Crystal record: PbCd2Zn3Se6 (Cm)

The starting structure is that of CdSe (P6_3mc), with 1/2 of the Cd replaced by Zn and 1/6 of the Cd replaced by Pb in one ordered arrangement.

Method
Our DFT code relaxed the cell in PBE, with our DFT code's soft PAW datasets, plane waves to 420 eV, Gaussian smearing of 0.02 eV. That geometry also served for the hybrid PBE0 (our DFT code). A copy was also relaxed with the machine-learned potential PET-MAD-S 1.6.

Computing times, on virtual CPUs of a shared Intel Xeon (Granite Rapids) server
Method | k-points | One run
PBE (our DFT code) | 6×6×3 | 4.4 min on 2 CPUs
GLLB-SC (GPAW) | 6×6×3 | not given
PBE0 (our DFT code) | 3×3×2 | 8.2 min on 2 CPUs
PET-MAD-S 1.6 | n/a | under 1 s on 1 CPU
One run is the wall time to compute the 12-atom cell from scratch, at fixed geometry with those k-points, plus any analysis of its bands, orbitals and charges, which differs between methods.

The PBE0 k-mesh misses a band edge, which was reached by a step of 0.09 eV along the PBE bands. Spin-orbit coupling is left out of the properties listed below, though the crystal holds Pb. In PBE, the valence edge lies off the points of symmetry and was only roughly located, which at times puts the hole mass 10% or more off.

Structure
The crystal is monoclinic, Cm (No. 8), with a = 15.376 Å, b = 4.217 Å, c = 10.706 Å, β = 111.0°. Its sites are Zn 2a (0.4475, 0, 0.8598), 2a (0.0409, 0, 0.6177), 2a (0.7517, 0, 0.5657); Se 2a (0.8501, 0, 0.8053), 2a (0.2569, 0, 0.1097), 2a (0.5157, 0, 0.1052), 2a (0.8755, 0, 0.4619), 2a (0.1554, 0, 0.4872), 2a (0.5677, 0, 0.7531); Cd 2a (0.7385, 0, 0.9497), 2a (0.1197, 0, 0.2086); Pb 2a (0.4322, 0, 0.3243).

Stability
At 0 K, PET-MAD-S 1.6 finds no imaginary vibration in a supercell of 24 atoms.

Properties
Property | Method and value
Band gap (eV) | PBE gives 1.23, PBE0 gives 2.70
Formation energy (eV/atom) | PBE gives −0.590, PET-MAD-S 1.6 gives −0.734
Volume per atom (Å³) | PBE gives 27.00, PET-MAD-S 1.6 gives 26.07
Bulk modulus (GPa) | PET-MAD-S 1.6 gives 43
Harmonic-mean electron mass (m_e) | PBE gives 0.292
Harmonic-mean hole mass (m_e) | PBE gives 1.28

In PBE the gap is indirect; the valence edge is mainly Se p.